Relaxed structures: Sr2PdHgO4

In Sr2PdHgO4, every Hg atom was replaced by Mg, Zn or Cd. Each began in the structure of Sr2PdHgO4, and the atoms and the lattice relaxed within its symmetry.

Sr2PdHgO4 (P4/mmm), unstable to distortion according to a learned potential, relaxed in PBEsol (VASP):
{"group": "P4/mmm", "cell": {"a": 3.887, "c": 9.369}, "sites": [["Hg", "1a", 0, 0, 0], ["O", "2e", 0, 0.5, 0.5], ["O", "2g", 0, 0, 0.2152], ["Pd", "1b", 0, 0, 0.5], ["Sr", "2h", 0.5, 0.5, 0.3123]]}
